Relaxed structures: RhNiSi2

The amount of Co in RhNiSi2 was varied, by putting it in place of one Ni atom in cells of 32 and 16 atoms. In each cell the atoms and the lattice relaxed.

RhNiSi2 (P4mm), relaxed in PBEsol (our DFT code):
{"group": "P4mm", "cell": {"a": 3.17, "c": 4.9}, "sites": [["Ni", "1a", 0, 0, 0.0023], ["Rh", "1b", 0.5, 0.5, 0.3417], ["Si", "1a", 0, 0, 0.5317], ["Si", "1b", 0.5, 0.5, 0.8429]]}

RhNiSi2 (P4mm), relaxed in optPBE-vdW (VASP):
{"group": "P4mm", "cell": {"a": 3.232, "c": 4.952}, "sites": [["Ni", "1a", 0, 0, 0], ["Rh", "1b", 0.5, 0.5, 0.3445], ["Si", "1a", 0, 0, 0.5292], ["Si", "1b", 0.5, 0.5, 0.8449]]}

RhNiSi2 (P4mm), relaxed in HSE06 (our DFT code):
{"group": "P4mm", "cell": {"a": 3.172, "c": 4.887}, "sites": [["Ni", "1a", 0, 0, 0.0018], ["Rh", "1b", 0.5, 0.5, 0.3432], ["Si", "1a", 0, 0, 0.5302], ["Si", "1b", 0.5, 0.5, 0.8433]]}

Co substituting for Ni in RhNiSi2 (P4mm), 12.5% Co, relaxed in r2SCAN (our DFT code):
{"group": "I4mm", "cell": {"a": 8.965, "c": 9.855}, "sites": [["Co", "2a", 0, 0, 0.9995], ["Ni", "2a", 0, 0, 0.4973], ["Ni", "4b", 0, 0.5, 0.4996], ["Ni", "8c", 0.2492, 0.2492, 0.0001], ["Rh", "8d", 0, 0.2481, 0.6708], ["Rh", "8d", 0, 0.2538, 0.1725], ["Si", "2a", 0, 0, 0.2626], ["Si", "2a", 0, 0, 0.7703], ["Si", "4b", 0, 0.5, 0.2679], ["Si", "8c", 0.2497, 0.2497, 0.2666], ["Si", "8d", 0, 0.2452, 0.9214], ["Si", "8d", 0, 0.2505, 0.4211]]}

Co substituting for Ni in RhNiSi2 (P4mm), 12.5% Co, relaxed in PBEsol (our DFT code):
{"group": "I4mm", "cell": {"a": 8.941, "c": 9.84}, "sites": [["Co", "2a", 0, 0, 0], ["Ni", "2a", 0, 0, 0.4982], ["Ni", "4b", 0, 0.5, 0.0004], ["Ni", "8c", 0.2492, 0.2492, 0.0009], ["Rh", "8d", 0, 0.2483, 0.6702], ["Rh", "8d", 0, 0.2536, 0.1719], ["Si", "2a", 0, 0, 0.2621], ["Si", "2a", 0, 0, 0.7696], ["Si", "4b", 0, 0.5, 0.2675], ["Si", "8c", 0.2498, 0.2498, 0.2661], ["Si", "8d", 0, 0.2457, 0.9217], ["Si", "8d", 0, 0.2503, 0.4213]]}

Co substituting for Ni in RhNiSi2 (P4mm), 12.5% Co, relaxed in optPBE-vdW (VASP):
{"group": "I4mm", "cell": {"a": 9.112, "c": 9.949}, "sites": [["Co", "2a", 0, 0, 0.9993], ["Ni", "2a", 0, 0, 0.4968], ["Ni", "4b", 0, 0.5, 0.4991], ["Ni", "8c", 0.2493, 0.2493, 0.9997], ["Rh", "8d", 0, 0.2484, 0.6717], ["Rh", "8d", 0, 0.2537, 0.1732], ["Si", "2a", 0, 0, 0.2606], ["Si", "2a", 0, 0, 0.7685], ["Si", "4b", 0, 0.5, 0.2664], ["Si", "8c", 0.2497, 0.2497, 0.265], ["Si", "8d", 0, 0.245, 0.9227], ["Si", "8d", 0, 0.2505, 0.4223]]}

Co substituting for Ni in RhNiSi2 (P4mm), 12.5% Co, relaxed in HSE06 (our DFT code):
{"group": "I4mm", "cell": {"a": 8.932, "c": 9.835}, "sites": [["Co", "2a", 0, 0, 0.9987], ["Ni", "2a", 0, 0, 0.4973], ["Ni", "4b", 0, 0.5, 0.4996], ["Ni", "8c", 0.2496, 0.2496, 0.0003], ["Rh", "8d", 0, 0.2479, 0.671], ["Rh", "8d", 0, 0.2534, 0.1727], ["Si", "2a", 0, 0, 0.2615], ["Si", "2a", 0, 0, 0.77], ["Si", "4b", 0, 0.5, 0.2671], ["Si", "8c", 0.2497, 0.2497, 0.2658], ["Si", "8d", 0, 0.244, 0.9221], ["Si", "8d", 0, 0.2507, 0.4215]]}

Co substituting for Ni in RhNiSi2 (P4mm), 25% Co, relaxed in r2SCAN (our DFT code):
{"group": "I4mm", "cell": {"a": 6.318, "c": 9.906}, "sites": [["Co", "2a", 0, 0, 0.9997], ["Ni", "2a", 0, 0, 0.4948], ["Ni", "4b", 0, 0.5, 0.4995], ["Rh", "8c", 0.2465, 0.2465, 0.672], ["Si", "2a", 0, 0, 0.2634], ["Si", "2a", 0, 0, 0.7732], ["Si", "4b", 0, 0.5, 0.267], ["Si", "8c", 0.2462, 0.2462, 0.9213]]}

Co substituting for Ni in RhNiSi2 (P4mm), 25% Co, relaxed in PBEsol (our DFT code):
{"group": "I4mm", "cell": {"a": 6.304, "c": 9.885}, "sites": [["Co", "2a", 0, 0, 0.0008], ["Ni", "2a", 0, 0, 0.4953], ["Ni", "4b", 0, 0.5, 0.0004], ["Rh", "8c", 0.2458, 0.2458, 0.6714], ["Si", "2a", 0, 0, 0.2623], ["Si", "2a", 0, 0, 0.7731], ["Si", "4b", 0, 0.5, 0.2665], ["Si", "8c", 0.2467, 0.2467, 0.9216]]}

Co substituting for Ni in RhNiSi2 (P4mm), 25% Co, relaxed in optPBE-vdW (VASP):
{"group": "I4mm", "cell": {"a": 6.426, "c": 9.99}, "sites": [["Co", "2a", 0, 0, 0.0005], ["Ni", "2a", 0, 0, 0.4934], ["Ni", "4b", 0, 0.5, 0.4993], ["Rh", "8c", 0.2454, 0.2454, 0.6727], ["Si", "2a", 0, 0, 0.2604], ["Si", "2a", 0, 0, 0.7725], ["Si", "4b", 0, 0.5, 0.2653], ["Si", "8c", 0.2462, 0.2462, 0.9225]]}

Co substituting for Ni in RhNiSi2 (P4mm), 25% Co, relaxed in HSE06 (our DFT code):
{"group": "I4mm", "cell": {"a": 6.29, "c": 9.897}, "sites": [["Co", "2a", 0, 0, 0.9976], ["Ni", "2a", 0, 0, 0.4953], ["Ni", "4b", 0, 0.5, 0.4997], ["Rh", "8c", 0.2482, 0.2482, 0.6722], ["Si", "2a", 0, 0, 0.2641], ["Si", "2a", 0, 0, 0.7715], ["Si", "4b", 0, 0.5, 0.2666], ["Si", "8c", 0.2451, 0.2451, 0.9218]]}
